Relaxed structures: Cd3Zn3S5Te

In Cd3Zn3S5Te, every Cd atom was replaced by Mg, Hg or Pb. Each began in the structure of Cd3Zn3S5Te, and the atoms and the lattice relaxed within its symmetry.

Cd3Zn3S5Te (P3m1), relaxed in r2SCAN (VASP):
{"group": "P3m1", "cell": {"a": 4.068, "c": 20.018}, "sites": [["Cd", "1a", 0, 0, 0.488], ["Cd", "1c", "2/3", "1/3", 0.1651], ["Cd", "1c", "2/3", "1/3", 0.8423], ["S", "1a", 0, 0, 0.1188], ["S", "1b", "1/3", "2/3", 0.4412], ["S", "1b", "1/3", "2/3", 0.7961], ["S", "1c", "2/3", "1/3", 0.2921], ["S", "1c", "2/3", "1/3", 0.9693], ["Te", "1a", 0, 0, 0.6284], ["Zn", "1a", 0, 0, 0.0027], ["Zn", "1b", "1/3", "2/3", 0.3251], ["Zn", "1b", "1/3", "2/3", 0.6809]]}

Mg3Zn3S5Te (P3m1), relaxed in PBE (VASP):
{"group": "P3m1", "cell": {"a": 4.036, "c": 19.703}, "sites": [["Mg", "1a", 0, 0, 0.4835], ["Mg", "1c", "2/3", "1/3", 0.1622], ["Mg", "1c", "2/3", "1/3", 0.8417], ["S", "1a", 0, 0, 0.1233], ["S", "1b", "1/3", "2/3", 0.4439], ["S", "1b", "1/3", "2/3", 0.8025], ["S", "1c", "2/3", "1/3", 0.2878], ["S", "1c", "2/3", "1/3", 0.9674], ["Te", "1a", 0, 0, 0.6266], ["Zn", "1a", 0, 0, 0.0036], ["Zn", "1b", "1/3", "2/3", 0.3239], ["Zn", "1b", "1/3", "2/3", 0.6835]]}

Hg3Zn3S5Te (P3m1), relaxed in PBE (VASP):
{"group": "P3m1", "cell": {"a": 4.127, "c": 20.334}, "sites": [["Hg", "1a", 0, 0, 0.4891], ["Hg", "1c", "2/3", "1/3", 0.1665], ["Hg", "1c", "2/3", "1/3", 0.8434], ["S", "1a", 0, 0, 0.118], ["S", "1b", "1/3", "2/3", 0.4405], ["S", "1b", "1/3", "2/3", 0.7943], ["S", "1c", "2/3", "1/3", 0.2929], ["S", "1c", "2/3", "1/3", 0.9695], ["Te", "1a", 0, 0, 0.6281], ["Zn", "1a", 0, 0, 0.0025], ["Zn", "1b", "1/3", "2/3", 0.325], ["Zn", "1b", "1/3", "2/3", 0.6803]]}

Pb3Zn3S5Te (P3m1), unstable to distortion according to a learned potential, relaxed in PBE (VASP):
{"group": "P3m1", "cell": {"a": 4.108, "c": 23.743}, "sites": [["Pb", "1a", 0, 0, 0.4893], ["Pb", "1c", "2/3", "1/3", 0.1661], ["Pb", "1c", "2/3", "1/3", 0.8428], ["S", "1a", 0, 0, 0.1067], ["S", "1b", "1/3", "2/3", 0.4301], ["S", "1b", "1/3", "2/3", 0.7833], ["S", "1c", "2/3", "1/3", 0.3028], ["S", "1c", "2/3", "1/3", 0.9793], ["Te", "1a", 0, 0, 0.6381], ["Zn", "1a", 0, 0, 0.0035], ["Zn", "1b", "1/3", "2/3", 0.3266], ["Zn", "1b", "1/3", "2/3", 0.6813]]}

Pb3Zn3S5Te (P3m1), held on the lattice of Cd3Zn3S5Te, relaxed in r2SCAN (VASP):
{"group": "P3m1", "cell": {"a": 4.068, "c": 20.017}, "sites": [["Pb", "1a", 0, 0, 0.4883], ["Pb", "1c", "2/3", "1/3", 0.1671], ["Pb", "1c", "2/3", "1/3", 0.8486], ["S", "1a", 0, 0, 0.1079], ["S", "1b", "1/3", "2/3", 0.4283], ["S", "1b", "1/3", "2/3", 0.7876], ["S", "1c", "2/3", "1/3", 0.3067], ["S", "1c", "2/3", "1/3", 0.9879], ["Te", "1a", 0, 0, 0.6389], ["Zn", "1a", 0, 0, 0.9957], ["Zn", "1b", "1/3", "2/3", 0.3159], ["Zn", "1b", "1/3", "2/3", 0.6773]]}

Pb3Zn3S5Te (P3m1), held on the lattice of Cd3Zn3S5Te, relaxed in PBE (VASP):
{"group": "P3m1", "cell": {"a": 4.109, "c": 20.192}, "sites": [["Pb", "1a", 0, 0, 0.4879], ["Pb", "1c", "2/3", "1/3", 0.1669], ["Pb", "1c", "2/3", "1/3", 0.8486], ["S", "1a", 0, 0, 0.1084], ["S", "1b", "1/3", "2/3", 0.4284], ["S", "1b", "1/3", "2/3", 0.7883], ["S", "1c", "2/3", "1/3", 0.306], ["S", "1c", "2/3", "1/3", 0.9875], ["Te", "1a", 0, 0, 0.6383], ["Zn", "1a", 0, 0, 0.9961], ["Zn", "1b", "1/3", "2/3", 0.3158], ["Zn", "1b", "1/3", "2/3", 0.6777]]}
